Relaxed structures: TaNbMoSi6

A uniaxial stress strained TaNbMoSi6 along [001]. Positive strain is tensile. Indices refer to the conventional cell of the ordered crystal (P2). The atoms and the rest of the lattice relaxed, so that the only stress is the imposed one.

TaNbMoSi6 (P2), relaxed in PBEsol (GPAW):
{"group": "P2", "cell": {"a": 4.699, "b": 6.533, "c": 4.733, "beta": 119.75}, "sites": [["Mo", "1c", 0.5, 0.166, 0], ["Nb", "1b", 0, 0.5019, 0.5], ["Si", "2e", 0.1602, 0.167, 0.3224], ["Si", "2e", 0.1629, 0.8356, 0.8423], ["Si", "2e", 0.3201, 0.4975, 0.1564], ["Ta", "1d", 0.5, 0.8322, 0.5]]}

TaNbMoSi6 (P2), -1% uniaxial strain along [001], relaxed in PBEsol (GPAW):
{"group": "P2", "cell": {"a": 4.686, "b": 6.548, "c": 4.694, "beta": 119.5}, "sites": [["Mo", "1b", 0, 0.8344, 0.5], ["Nb", "1c", 0.5, 0.4982, 0], ["Si", "2e", 0.1568, 0.5026, 0.3205], ["Si", "2e", 0.1586, 0.1642, 0.8376], ["Si", "2e", 0.3229, 0.8331, 0.1605], ["Ta", "1d", 0.5, 0.1675, 0.5]]}

TaNbMoSi6 (P2), +1% uniaxial strain along [001], relaxed in PBEsol (GPAW):
{"group": "P2", "cell": {"a": 4.705, "b": 6.519, "c": 4.743, "beta": 119.21}, "sites": [["Mo", "1c", 0.5, 0.8337, 0], ["Nb", "1d", 0.5, 0.498, 0.5], ["Si", "2e", 0.162, 0.8329, 0.3219], ["Si", "2e", 0.1637, 0.5025, 0.8438], ["Si", "2e", 0.3202, 0.1646, 0.1568], ["Ta", "1b", 0, 0.1682, 0.5]]}

TaNbMoSi6 (P2), +2% uniaxial strain along [001], relaxed in PBEsol (GPAW):
{"group": "P2", "cell": {"a": 4.711, "b": 6.505, "c": 4.753, "beta": 118.66}, "sites": [["Mo", "1c", 0.5, 0.8333, 0], ["Nb", "1d", 0.5, 0.4978, 0.5], ["Si", "2e", 0.1618, 0.8328, 0.3214], ["Si", "2e", 0.1637, 0.5025, 0.844], ["Si", "2e", 0.3197, 0.1648, 0.1559], ["Ta", "1b", 0, 0.1687, 0.5]]}

TaNbMoSi6 (P2), +2% uniaxial strain along [001], other dimensions held, relaxed in PBEsol (GPAW):
{"group": "P2", "cell": {"a": 4.722, "b": 6.533, "c": 4.759, "beta": 118.78}, "sites": [["Mo", "1c", 0.5, 0.8334, 0], ["Nb", "1d", 0.5, 0.4979, 0.5], ["Si", "2e", 0.1619, 0.8329, 0.3217], ["Si", "2e", 0.1637, 0.5025, 0.8439], ["Si", "2e", 0.3199, 0.1647, 0.1562], ["Ta", "1b", 0, 0.1686, 0.5]]}
